Relaxed structures: Ba4Ti2PtO10

One point defect at a time was put into Ba4Ti2PtO10: Ti vacancy; Li interstitial. The perfect cell has 34 atoms. Its lattice was held, and the atoms relaxed.

A neutral Ti vacancy in Ba4Ti2PtO10 (Cmce), 34-atom cell, spin-polarized, relaxed in PBE:
33
Lattice="-5.8241 0 0 -2.9121 6.7329 0 0 0 -13.2814" pbc="T T T"
Pt -2.912 6.666 -13.231
O -7.33 5.357 -12.938
O -4.318 5.357 -12.938
Ba -5.824 3.373 -11.733
Ba -2.912 0.329 -11.416
O -5.824 0.686 -11.444
O -2.912 2.788 -11.293
O -7.201 5.17 -9.865
O -4.447 5.17 -9.865
Ba -5.824 0.305 -8.689
Ti -5.824 4.87 -8.724
O -5.824 3.046 -8.62
Ba -2.912 3.28 -8.613
O -2.912 0.612 -8.508
O -7.14 5.337 -7.091
O -4.508 5.337 -7.091
Pt -2.912 0.045 -6.611
O -4.205 1.479 -6.043
O -1.619 1.479 -6.043
Ba -5.824 3.526 -5.476
Ba -2.912 6.308 -4.787
O -5.824 6.177 -4.706
Ti -2.912 1.932 -4.51
O -2.912 3.685 -4.54
O -4.371 1.604 -3.292
O -1.453 1.604 -3.292
Ti -5.824 1.835 -2.061
O -5.824 3.589 -1.868
O -2.912 6.173 -1.902
Ba -5.824 6.256 -1.914
Ba -2.912 3.483 -1.066
O -4.514 1.363 -0.522
O -1.31 1.363 -0.522

A neutral Li interstitial in Ba4Ti2PtO10 (Cmce), 34-atom cell, spin-polarized, relaxed in PBE:
35
Lattice="-5.8241 0 0 -2.9121 6.7329 0 0 0 -13.2814" pbc="T T T"
Pt -2.912 6.721 -13.228
O -7.433 5.228 -12.727
O -4.215 5.228 -12.727
Ba -5.824 3.093 -11.8
Ba -2.912 0.28 -11.385
O -5.824 0.427 -11.217
O -2.912 3.022 -11.217
Ti -2.912 4.84 -11.181
O -7.286 5.001 -9.934
O -4.362 5.001 -9.934
O -5.824 2.938 -8.824
O -2.912 0.279 -8.597
Ti -5.824 4.738 -8.628
Ba -5.824 0.233 -8.473
Ba -2.912 2.847 -8.443
O -7.188 4.956 -7.147
O -4.46 4.956 -7.147
Pt -5.824 6.672 -6.564
Li -2.912 4.448 -6.255
O -4.236 1.611 -6.017
O -1.589 1.611 -6.017
Ba -5.824 3.652 -5.09
Ti -2.912 1.917 -4.592
O -2.912 3.768 -4.562
O -5.824 6.349 -4.544
Ba -2.912 6.618 -4.525
O -4.37 1.753 -3.227
O -1.454 1.753 -3.227
Ti -5.824 1.938 -1.964
O -5.824 3.715 -1.867
O -2.912 6.264 -1.948
Ba -5.824 6.404 -1.824
Ba -2.912 3.612 -1.374
O -4.519 1.482 -0.442
O -1.305 1.482 -0.442
